Relaxed structures: In2GaAs3

In In2GaAs3, a fraction x of the Ga atoms was replaced by Al. Every composition used one cell of 12 atoms with 2 of these sites, and the atoms and the lattice relaxed.

In2GaAs3 (F222), relaxed in PBE (VASP):
{"group": "F222", "cell": {"a": 6.033, "b": 6.034, "c": 18.212}, "sites": [["As", "4c", 0.25, 0.25, 0.25], ["As", "8h", 0.25, 0.25, 0.5752], ["Ga", "4a", 0, 0, 0], ["In", "8g", 0, 0, 0.3371]]}
